Computed properties of PtAgAu2 (P2/m)

This crystal was modelled from PtPdAu2 (P2/m; itself made from PdAu by substitution) by replacing Pd by Ag.

How was it computed?
Quantum ESPRESSO relaxed the cell in PBE, with GBRV 1.5 ultrasoft PBE pseudopotentials, cutoffs of 50 Ry for the orbitals and 400 Ry for the density, and Gaussian smearing of 0.1 eV. A copy was also relaxed with the machine-learned potential MACE-MPA-0 and r2SCAN (VASP).

Computing times, on virtual CPUs of a shared server
Method | k-points | One run
PBE (Quantum ESPRESSO) | 8×13×8 | 74 s on 8 CPUs
r2SCAN (VASP) | 8×13×8 | not given
MACE-MPA-0 | n/a | under 1 s on 1 CPU
One run is the wall time to compute the 4-atom cell from scratch, at fixed geometry with those k-points, plus any analysis of its bands, orbitals and charges, which differs between methods.

The density of states is a broadened average over interpolated bands, and can be 20% or more from the value at the Fermi level itself. The Fermi velocity is from interpolated bands, which at times puts it 10 to 20% too low.

Where are the atoms?
The crystal is monoclinic (P2/m). Its primitive cell in extended XYZ format, in Å:
4
Lattice="1.6666 0 4.673 0 2.9037 0 -5.0493 0 0.0259" pbc="T T T"
Ag 0.833 1.452 2.336
Pt -1.691 0 2.349
Au 0 0 0
Au -2.525 1.452 0.013

What is known of its stability?
At 0 K, MACE-MPA-0 finds no imaginary vibration in a supercell of 64 atoms.

What does the calculation predict?
Property | PBE | MACE-MPA-0 | r2SCAN
Formation energy (eV/atom) | −0.007 | −0.008 | −0.025
Volume per atom (Å³) | 17.16 | 17.26 | 16.81
Bulk modulus (GPa) | n/a | 144 | n/a
Density of states at E_F (states/eV per atom) | 0.42 | n/a | 0.38
Mean Fermi velocity (10⁵ m/s) | 6.9 | n/a | 7.4

It has no band gap in PBE.